Relaxed structures: CoIrNi2CuAl5

In CoIrNi2CuAl5, every Ni atom was replaced by Ti, Ru or Pt. Each began in the structure of CoIrNi2CuAl5, and the atoms and the lattice relaxed within its symmetry.

CoIrNi2CuAl5 (Pm), spin-polarized, relaxed in PBEsol (VASP):
{"group": "Pm", "cell": {"a": 6.481, "b": 2.896, "c": 6.517, "beta": 90.68}, "sites": [["Al", "1b", 0.1006, 0.5, 0.3064], ["Al", "1b", 0.293, 0.5, 0.899], ["Al", "1b", 0.5044, 0.5, 0.4892], ["Al", "1b", 0.692, 0.5, 0.1173], ["Al", "1b", 0.9094, 0.5, 0.6881], ["Co", "1a", 0.8068, 0, 0.4014], ["Cu", "1a", 0.9903, 0, 0.0052], ["Ir", "1a", 0.6023, 0, 0.8018], ["Ni", "1a", 0.2077, 0, 0.5948], ["Ni", "1a", 0.3935, 0, 0.1969]]}

CoIrPt2CuAl5 (Pm), held on the lattice of CoIrNi2CuAl5, relaxed in PBEsol (VASP):
{"group": "Pm", "cell": {"a": 6.481, "b": 2.896, "c": 6.517, "beta": 90.68}, "sites": [["Al", "1b", 0.0805, 0.5, 0.2894], ["Al", "1b", 0.288, 0.5, 0.9011], ["Al", "1b", 0.5239, 0.5, 0.5005], ["Al", "1b", 0.7122, 0.5, 0.1157], ["Al", "1b", 0.8962, 0.5, 0.6927], ["Co", "1a", 0.8061, 0, 0.4077], ["Cu", "1a", 0.9897, 0, 0.991], ["Ir", "1a", 0.599, 0, 0.8088], ["Pt", "1a", 0.2031, 0, 0.5904], ["Pt", "1a", 0.4013, 0, 0.2027]]}
